Relaxed structures: TiCo2Al

Biaxial strain was applied to TiCo2Al in the (001) plane. Positive strain is tensile. The atoms and the rest of the lattice relaxed, so that the only stress is the imposed one.

TiCo2Al (P4/mmm), -1% biaxial strain in the (001) plane, spin-polarized, relaxed in PBE (Quantum ESPRESSO):
{"group": "P4/mmm", "cell": {"a": 2.916, "c": 5.817}, "sites": [["Al", "1b", 0, 0, 0.5], ["Co", "2h", 0.5, 0.5, 0.2491], ["Ti", "1a", 0, 0, 0]]}

TiCo2Al (P4/mmm), +1% biaxial strain in the (001) plane, spin-polarized, relaxed in PBE (Quantum ESPRESSO) (doubtful):
{"group": "P4/mmm", "cell": {"a": 2.975, "c": 5.707}, "sites": [["Al", "1b", 0, 0, 0.5], ["Co", "2h", 0.5, 0.5, 0.2494], ["Ti", "1a", 0, 0, 0]]}

TiCo2Al (P4/mmm), +2% biaxial strain in the (001) plane, spin-polarized, relaxed in PBE (Quantum ESPRESSO):
{"group": "P4/mmm", "cell": {"a": 3.005, "c": 5.603}, "sites": [["Al", "1b", 0, 0, 0.5], ["Co", "2h", 0.5, 0.5, 0.2497], ["Ti", "1a", 0, 0, 0]]}

TiCo2Al (P4/mmm), +2% biaxial strain in the (001) plane, other dimensions held, spin-polarized, relaxed in PBE (Quantum ESPRESSO):
{"group": "P4/mmm", "cell": {"a": 3.005, "c": 5.769}, "sites": [["Al", "1b", 0, 0, 0.5], ["Co", "2h", 0.5, 0.5, 0.2486], ["Ti", "1a", 0, 0, 0]]}
